Crystal record: TiTaRu4 (F-43m)

This crystal was built from TiTaCo4 (F-43m; itself made from TiCo2 by substitution) by replacing Co by Ru.

GPAW relaxed the cell in PBE, with GPAW's PBE PAW data sets, plane waves to 650 eV, Gaussian smearing of 0.1 eV. A copy was also relaxed with the machine-learned potential MACE-MPA-0.

Computing times, on virtual CPUs of a shared server
Method | k-points | One run
PBE (GPAW) | 10×10×10 | 2.7 min on 2 CPUs
revTPSS (VASP) | 10×10×10 | not given
MACE-MPA-0 | n/a | under 1 s on 1 CPU
One run is the wall time to compute the 6-atom cell from scratch, at fixed geometry with those k-points, plus any analysis of its bands, orbitals and charges, which differs between methods.

A machine-learned potential finds that this structure, once disturbed, distorts and gains at least 43 meV per atom. The density of states is a broadened average over interpolated bands, and can be 20% or more from the value at the Fermi level itself.

Formation energy (eV/atom): PBE gives −0.104, MACE-MPA-0 gives −0.112
Volume per atom (Å³): PBE gives 15.43, MACE-MPA-0 gives 15.41
Bulk modulus (GPa): MACE-MPA-0 gives 252
Density of states at E_F (states/eV per atom): PBE gives 1.28

It has no band gap in PBE, and the states at the Fermi level are mainly Ru d.

At 0 K, MACE-MPA-0 finds it unstable, with imaginary vibration at the zone centre (down to 68i cm⁻¹).

The crystal is cubic (F-43m). Its primitive cell in extended XYZ format, in Å:
6
Lattice="0 3.5908 3.5908 3.5908 0 3.5908 3.5908 3.5908 0" pbc="T T T"
Ti 5.386 5.386 5.386
Ru 4.486 4.486 2.696
Ru 4.486 2.696 4.486
Ru 2.696 2.696 2.696
Ru 2.696 4.486 4.486
Ta 0 0 0